Relaxed structures: MgCdSn2O6

One point defect at a time was put into MgCdSn2O6: Cd vacancy; Mg-on-Cd antisite; Mg interstitial. The perfect cell has 40 atoms. Its lattice was held, and the atoms relaxed.

A neutral Mg-on-Cd antisite in MgCdSn2O6 (R3), 40-atom cell, relaxed in PBE (VASP):
{"group": "R3", "cell": {"a": 10.91, "c": 14.646}, "sites": [["Cd", "9b", 0.0002, 0.4998, 0.3687], ["Mg", "3a", 0, 0, 0.3624], ["Mg", "3a", 0, 0, 0.6421], ["Mg", "9b", 0.1669, 0.8309, 0.976], ["O", "9b", 0.0035, 0.8506, 0.2482], ["O", "9b", 0.0113, 0.3347, 0.5754], ["O", "9b", 0.0121, 0.8333, 0.5785], ["O", "9b", 0.0328, 0.6814, 0.0851], ["O", "9b", 0.0342, 0.1813, 0.085], ["O", "9b", 0.155, 0.022, 0.7502], ["O", "9b", 0.1603, 0.4805, 0.0847], ["O", "9b", 0.1646, 0.6769, 0.5759], ["Sn", "3a", 0, 0, 0.1537], ["Sn", "3a", 0, 0, 0.8506], ["Sn", "9b", 0.003, 0.5012, 0.1515], ["Sn", "9b", 0.1668, 0.8324, 0.1844]]}

A neutral Mg interstitial in MgCdSn2O6 (R3), 40-atom cell, relaxed in PBE (VASP):
{"group": "R3", "cell": {"a": 10.91, "c": 14.646}, "sites": [["Cd", "3a", 0, 0, 0.8917], ["Cd", "9b", 0.0016, 0.4972, 0.8697], ["Mg", "3a", 0, 0, 0.1285], ["Mg", "3a", 0, 0, 0.5016], ["Mg", "9b", 0.1659, 0.832, 0.4775], ["O", "9b", 0.0035, 0.8402, 0.7548], ["O", "9b", 0.0146, 0.3422, 0.074], ["O", "9b", 0.0159, 0.8377, 0.0727], ["O", "9b", 0.0289, 0.6824, 0.5868], ["O", "9b", 0.029, 0.1637, 0.5868], ["O", "9b", 0.1419, 0.4586, 0.5829], ["O", "9b", 0.1608, 0.1535, 0.4111], ["O", "9b", 0.1609, 0.0309, 0.2369], ["Sn", "3a", 0, 0, 0.3241], ["Sn", "3a", 0, 0, 0.6825], ["Sn", "9b", 0.0003, 0.4995, 0.3524], ["Sn", "9b", 0.1673, 0.8326, 0.9849]]}
